Relaxed structures: In2GaAl3N6

One point defect at a time was put into In2GaAl3N6: Al vacancy (site 1 of 3); Ga-on-In antisite (site 1 of 2); In vacancy (site 2 of 2). The perfect cell has 36 atoms. Its lattice was held, and the atoms relaxed.

In2GaAl3N6 (Cm), relaxed in PBEsol (VASP):
{"group": "Cm", "cell": {"a": 12.007, "b": 3.246, "c": 7.731, "beta": 104.62}, "sites": [["Al", "2a", 0.0548, 0.5, 0.1229], ["Al", "2a", 0.2175, 0, 0.4409], ["Al", "2a", 0.4472, 0.5, 0.3874], ["Ga", "2a", 0.1114, 0.5, 0.7169], ["In", "2a", 0.2736, 0, 0.0652], ["In", "2a", 0.3938, 0.5, 0.7687], ["N", "2a", 0.004, 0.5, 0.8691], ["N", "2a", 0.0938, 0, 0.5646], ["N", "2a", 0.1373, 0, 0.1972], ["N", "2a", 0.2558, 0.5, 0.8886], ["N", "2a", 0.3112, 0.5, 0.4851], ["N", "2a", 0.4394, 0, 0.2534]]}

A neutral Al vacancy (site 1 of 3) in In2GaAl3N6 (Cm), 36-atom cell, spin-polarized, relaxed in PBEsol (VASP):
35
Lattice="-6.0035 4.8684 0.006 6.0035 4.8684 -0.006 1.9441 0 -7.4824" pbc="T T T"
In 5.032 3.276 -7.006
In -0.873 4.868 -6.983
In 5.032 6.461 -7.006
Al 2.329 1.575 -6.573
Al 2.329 8.162 -6.573
N -2.782 4.868 -6.002
N 3.284 3.017 -5.933
N 3.284 6.719 -5.933
N 0.691 1.6 -5.611
N 0.691 8.137 -5.611
N 0.535 4.868 -5.412
Al 0.584 3.195 -4.569
Al 6.553 4.868 -4.597
Al 0.584 6.542 -4.569
Al 3.71 3.245 -4.163
Al -2.274 4.868 -4.187
Al 3.71 6.491 -4.163
N 4.734 4.868 -3.854
N -1.25 3.234 -3.824
N -1.25 6.502 -3.824
N 2.004 3.21 -3.266
N -4.021 4.868 -3.265
N 2.004 6.527 -3.266
Ga 1.925 4.868 -2.206
Ga 1.905 1.608 -2.122
Ga 1.905 8.129 -2.122
In -0.828 3.219 -1.696
In 5.173 4.868 -1.748
In -0.828 6.518 -1.696
N 0.31 4.868 -1.251
N 0.312 1.599 -0.988
N 0.312 8.137 -0.988
N 3.278 4.868 -0.866
N -2.713 3.241 -0.82
N -2.713 6.495 -0.82

A neutral Ga-on-In antisite (site 1 of 2) in In2GaAl3N6 (Cm), 36-atom cell, relaxed in PBEsol (VASP):
36
Lattice="-6.0035 4.8684 0.006 6.0035 4.8684 -0.006 1.9441 0 -7.4824" pbc="T T T"
Ga 5.101 3.246 -7.016
In -0.895 4.883 -6.982
In 5.109 6.477 -6.988
Al 2.402 1.635 -6.577
Al 2.402 4.856 -6.577
Al 2.328 8.114 -6.581
N 3.351 3.246 -6.081
N -2.804 4.857 -6.003
N 3.2 6.503 -6.009
N 0.613 8.114 -5.683
N 0.752 1.637 -5.593
N 0.752 4.854 -5.593
Al 0.563 3.246 -4.578
Al 6.554 4.869 -4.609
Al 0.551 6.49 -4.603
Al 3.737 3.246 -4.22
Al -2.307 4.865 -4.181
Al 3.696 6.495 -4.187
N -1.262 3.246 -3.854
N 4.74 4.879 -3.843
N -1.263 6.481 -3.837
N 2.001 3.246 -3.272
N 1.975 6.489 -3.256
N -4.029 4.87 -3.25
Ga 1.896 1.639 -2.099
Ga 1.896 4.852 -2.099
Ga 1.879 8.114 -2.117
In -0.833 3.246 -1.732
In 5.138 4.857 -1.708
In -0.865 6.502 -1.702
N 0.286 1.614 -0.989
N 0.286 4.877 -0.989
N 0.297 8.114 -0.992
N -2.722 3.246 -0.822
N 3.258 4.758 -0.732
N -2.745 6.602 -0.726

A neutral In vacancy (site 2 of 2) in In2GaAl3N6 (Cm), 36-atom cell, spin-polarized, relaxed in PBEsol (VASP):
35
Lattice="-6.0035 4.8684 0.006 6.0035 4.8684 -0.006 1.9441 0 -7.4824" pbc="T T T"
In 5.141 3.246 -7.016
In -0.892 4.868 -6.991
In 5.141 6.491 -7.016
Al 2.381 4.868 -6.575
Al 2.361 1.587 -6.523
Al 2.361 8.149 -6.523
N 3.221 3.236 -6.027
N -2.766 4.868 -5.972
N 3.221 6.501 -6.027
N 0.72 1.613 -5.566
N 0.737 4.868 -5.589
N 0.72 8.124 -5.566
Al 0.55 3.242 -4.585
Al 0.55 6.495 -4.585
Al 6.514 4.868 -4.534
Al 3.694 3.238 -4.177
Al -2.292 4.868 -4.158
Al 3.694 6.499 -4.177
N 4.671 4.868 -3.962
N -1.265 3.246 -3.846
N -1.265 6.491 -3.846
N 1.958 3.22 -3.266
N -4.028 4.868 -3.258
N 1.958 6.516 -3.266
Ga 1.909 4.868 -2.185
Ga 1.861 1.58 -2.12
Ga 1.861 8.157 -2.12
In -0.826 3.169 -1.738
In -0.826 6.568 -1.738
N 0.302 4.868 -1.01
N 0.345 1.633 -0.927
N 0.345 8.104 -0.927
N -2.716 3.257 -0.842
N 3.233 4.868 -0.842
N -2.716 6.48 -0.842
